Trigonal Ga5AlAs2Sb4 from first principles

This crystal was built from Ga5AlP2Sb4 (P3m1; itself made from GaSb by substitution) by replacing P by As.

r2SCAN: meta-GGA DFT (our DFT code), gave the structure
HSE06: hybrid DFT (our DFT code), relaxed for itself
PBEsol: plane-wave DFT (our DFT code), relaxed for itself

Computing times, on virtual CPUs of a shared AMD EPYC server
Method | k-points | One run
r2SCAN (our DFT code) | 7×7×1 | 50 s on 1 CPU
PBEsol (our DFT code) | 7×7×1 | 32 s on 1 CPU
rSCAN (VASP) | 7×7×1 | not given
r2SCAN50 (our DFT code) | 4×4×1 | 97 s on 2 CPUs
HSE06 (our DFT code) | 7×7×1 | 66 s on 4 CPUs
One run is the wall time to compute the 12-atom cell from scratch, at fixed geometry with those k-points, plus any analysis of its bands, orbitals and charges, which differs between methods. Semilocal runs correct the energies, forces and stresses of r2SCAN50 (our DFT code) for a coarse k-mesh, and a single run's time leaves them out.

Spin-orbit coupling is left out of the properties listed below, though the crystal holds Sb.

data_Ga5AlAs2Sb4
_symmetry_space_group_name_H-M 'P3m1'
_symmetry_Int_Tables_number 156
_cell_length_a 4.241
_cell_length_b 4.241
_cell_length_c 20.746
_cell_angle_alpha 90
_cell_angle_beta 90
_cell_angle_gamma 120
loop_
_atom_site_label
_atom_site_fract_x
_atom_site_fract_y
_atom_site_fract_z
Al1 0.3333 0.6667 0.6667
As1 0.3333 0.6667 0.0479
As2 0.6667 0.3333 0.2021
Ga1 0 0 0.0129
Ga2 0.3333 0.6667 0.1666
Ga3 0.6667 0.3333 0.3204
Ga4 0 0 0.4926
Ga5 0.6667 0.3333 0.8402
Sb1 0 0 0.3654
Sb2 0.3333 0.6667 0.538
Sb3 0.6667 0.3333 0.7124
Sb4 0 0 0.8847

At 0 K, r2SCAN finds no imaginary vibration at the zone centre.

Property | r2SCAN | HSE06 | PBEsol
Band gap (eV) | 0.00 | 0.22 | 0.00
Formation energy (eV/atom) | −0.278 | −0.293 | −0.155
Volume per atom (Å³) | 26.93 | 26.99 | 26.70
Bulk modulus (GPa) | n/a | 58 | 56

It has no band gap in r2SCAN. r2SCAN50 typically makes a semiconductor's gap 2.2 eV too wide. The hybrid r2SCAN50 in our DFT code disagrees on the band gap, giving 2.48 eV. TM in the program VASP has no result, as its relaxation didn't settle in 14 steps.